Relaxed structures: MgPt6Sn

One point defect at a time was put into MgPt6Sn: Mg vacancy; Sn vacancy; Mg-on-Sn antisite. The perfect cell has 32 atoms. Its lattice was held, and the atoms relaxed.

MgPt6Sn (P4/mmm), relaxed in PBEsol:
{"group": "P4/mmm", "cell": {"a": 3.954, "c": 7.929}, "sites": [["Mg", "1a", 0, 0, 0], ["Pt", "1c", 0.5, 0.5, 0], ["Pt", "1d", 0.5, 0.5, 0.5], ["Pt", "4i", 0, 0.5, 0.2438], ["Sn", "1b", 0, 0, 0.5]]}

MgPt6Sn (P4/mmm), relaxed in r2SCAN+SOC:
{"group": "P4/mmm", "cell": {"a": 3.97, "c": 7.96}, "sites": [["Mg", "1a", 0, 0, 0], ["Pt", "1c", 0.5, 0.5, 0], ["Pt", "1d", 0.5, 0.5, 0.5], ["Pt", "4i", 0, 0.5, 0.2435], ["Sn", "1b", 0, 0, 0.5]]}

A neutral Mg vacancy in MgPt6Sn (P4/mmm), 32-atom cell, relaxed in r2SCAN:
{"group": "I4/mmm", "cell": {"a": 7.944, "c": 15.939}, "sites": [["Mg", "2b", 0, 0, 0.5], ["Mg", "4c", 0, 0.5, 0], ["Pt", "8f", 0.25, 0.25, 0.25], ["Pt", "8h", 0.2478, 0.2478, 0], ["Pt", "16n", 0, 0.2455, 0.1192], ["Pt", "16n", 0, 0.252, 0.3782], ["Sn", "4d", 0, 0.5, 0.25], ["Sn", "4e", 0, 0, 0.2497]]}

A neutral Mg vacancy in MgPt6Sn (P4/mmm), 32-atom cell, relaxed in PBEsol:
{"group": "I4/mmm", "cell": {"a": 7.908, "c": 15.858}, "sites": [["Mg", "2b", 0, 0, 0.5], ["Mg", "4c", 0, 0.5, 0], ["Pt", "8f", 0.25, 0.25, 0.25], ["Pt", "8h", 0.2474, 0.2474, 0], ["Pt", "16n", 0, 0.2454, 0.1194], ["Pt", "16n", 0, 0.252, 0.3783], ["Sn", "4d", 0, 0.5, 0.25], ["Sn", "4e", 0, 0, 0.2499]]}

A neutral Mg vacancy in MgPt6Sn (P4/mmm), 32-atom cell, relaxed in r2SCAN+SOC:
{"group": "I4/mmm", "cell": {"a": 7.94, "c": 15.92}, "sites": [["Mg", "2b", 0, 0, 0.5], ["Mg", "4c", 0, 0.5, 0], ["Pt", "8f", 0.25, 0.25, 0.25], ["Pt", "8h", 0.2477, 0.2477, 0], ["Pt", "16n", 0, 0.2455, 0.119], ["Pt", "16n", 0, 0.2521, 0.3784], ["Sn", "4d", 0, 0.5, 0.25], ["Sn", "4e", 0, 0, 0.2497]]}

A neutral Sn vacancy in MgPt6Sn (P4/mmm), 32-atom cell, relaxed in r2SCAN:
{"group": "I4/mmm", "cell": {"a": 7.944, "c": 15.939}, "sites": [["Mg", "4d", 0, 0.5, 0.25], ["Mg", "4e", 0, 0, 0.25], ["Pt", "8f", 0.25, 0.25, 0.25], ["Pt", "8h", 0.2444, 0.2444, 0], ["Pt", "16n", 0, 0.2446, 0.1259], ["Pt", "16n", 0, 0.2515, 0.3729], ["Sn", "2b", 0, 0, 0.5], ["Sn", "4c", 0, 0.5, 0]]}

A neutral Sn vacancy in MgPt6Sn (P4/mmm), 32-atom cell, relaxed in PBEsol:
{"group": "I4/mmm", "cell": {"a": 7.908, "c": 15.858}, "sites": [["Mg", "4d", 0, 0.5, 0.25], ["Mg", "4e", 0, 0, 0.2502], ["Pt", "8f", 0.25, 0.25, 0.25], ["Pt", "8h", 0.2438, 0.2438, 0], ["Pt", "16n", 0, 0.2445, 0.1257], ["Pt", "16n", 0, 0.2515, 0.373], ["Sn", "2b", 0, 0, 0.5], ["Sn", "4c", 0, 0.5, 0]]}

A neutral Sn vacancy in MgPt6Sn (P4/mmm), 32-atom cell, relaxed in r2SCAN+SOC:
{"group": "I4/mmm", "cell": {"a": 7.94, "c": 15.92}, "sites": [["Mg", "4d", 0, 0.5, 0.25], ["Mg", "4e", 0, 0, 0.2502], ["Pt", "8f", 0.25, 0.25, 0.25], ["Pt", "8h", 0.2439, 0.2439, 0], ["Pt", "16n", 0, 0.2444, 0.126], ["Pt", "16n", 0, 0.2514, 0.3729], ["Sn", "2b", 0, 0, 0.5], ["Sn", "4c", 0, 0.5, 0]]}

A neutral Mg-on-Sn antisite in MgPt6Sn (P4/mmm), 32-atom cell, relaxed in r2SCAN:
{"group": "I4/mmm", "cell": {"a": 7.944, "c": 15.939}, "sites": [["Mg", "2a", 0, 0, 0], ["Mg", "4d", 0, 0.5, 0.25], ["Mg", "4e", 0, 0, 0.2492], ["Pt", "8f", 0.25, 0.25, 0.25], ["Pt", "8h", 0.2483, 0.2483, 0], ["Pt", "16n", 0, 0.2479, 0.1267], ["Pt", "16n", 0, 0.2504, 0.372], ["Sn", "2b", 0, 0, 0.5], ["Sn", "4c", 0, 0.5, 0]]}

A neutral Mg-on-Sn antisite in MgPt6Sn (P4/mmm), 32-atom cell, relaxed in PBEsol:
{"group": "I4/mmm", "cell": {"a": 7.908, "c": 15.858}, "sites": [["Mg", "2a", 0, 0, 0], ["Mg", "4d", 0, 0.5, 0.25], ["Mg", "4e", 0, 0, 0.2494], ["Pt", "8f", 0.25, 0.25, 0.25], ["Pt", "8h", 0.2481, 0.2481, 0], ["Pt", "16n", 0, 0.2478, 0.1267], ["Pt", "16n", 0, 0.2504, 0.3721], ["Sn", "2b", 0, 0, 0.5], ["Sn", "4c", 0, 0.5, 0]]}

A neutral Mg-on-Sn antisite in MgPt6Sn (P4/mmm), 32-atom cell, relaxed in r2SCAN+SOC:
{"group": "I4/mmm", "cell": {"a": 7.94, "c": 15.92}, "sites": [["Mg", "2a", 0, 0, 0], ["Mg", "4d", 0, 0.5, 0.25], ["Mg", "4e", 0, 0, 0.2492], ["Pt", "8f", 0.25, 0.25, 0.25], ["Pt", "8h", 0.2483, 0.2483, 0], ["Pt", "16n", 0, 0.2476, 0.1268], ["Pt", "16n", 0, 0.2504, 0.3719], ["Sn", "2b", 0, 0, 0.5], ["Sn", "4c", 0, 0.5, 0]]}
